Computed properties of Hf3Zr2N4 (C2/m)

The starting structure is a calculated one from the Alexandria database (agm005690138).

Method
r2SCAN: meta-GGA DFT (VASP), gave the structure
MACE-MPA-0: machine-learned potential, relaxed for itself

Computing times, on virtual CPUs of a shared Intel Xeon server
Method | k-points | One run
r2SCAN (VASP) | 10×10×10 | 3.9 min on 8 CPUs
MACE-MPA-0 | n/a | under 1 s on 1 CPU
One run is the wall time to compute the 9-atom cell from scratch, at fixed geometry with those k-points, plus any analysis of its bands, orbitals and charges, which differs between methods.

The density of states is a broadened average over interpolated bands, and can be 20% or more from the value at the Fermi level itself.

Structure
data_Hf3Zr2N4
_symmetry_space_group_name_H-M 'C2/m'
_symmetry_Int_Tables_number 12
_cell_length_a 10.594
_cell_length_b 3.198
_cell_length_c 7.929
_cell_angle_alpha 90
_cell_angle_beta 119.1
_cell_angle_gamma 90
loop_
_atom_site_label
_atom_site_fract_x
_atom_site_fract_y
_atom_site_fract_z
N1 0.1984 0 0.2875
N2 0.3955 0 0.0896
Zr1 0.394 0 0.6003
Hf1 0 0 0
Hf2 0.7981 0 0.1986

Properties
Method | Formation energy (eV/atom) | Volume per atom (Å³) | Bulk modulus (GPa) | Density of states at E_F (states/eV per atom)
r2SCAN | −1.808 | 13.04 | n/a | 0.34
MACE-MPA-0 | −1.635 | 13.19 | 209 | n/a

It has no band gap in r2SCAN, and the states at the Fermi level are mainly Zr d and Hf d.

Stability
At 0 K, MACE-MPA-0 finds no imaginary vibration in a supercell of 72 atoms.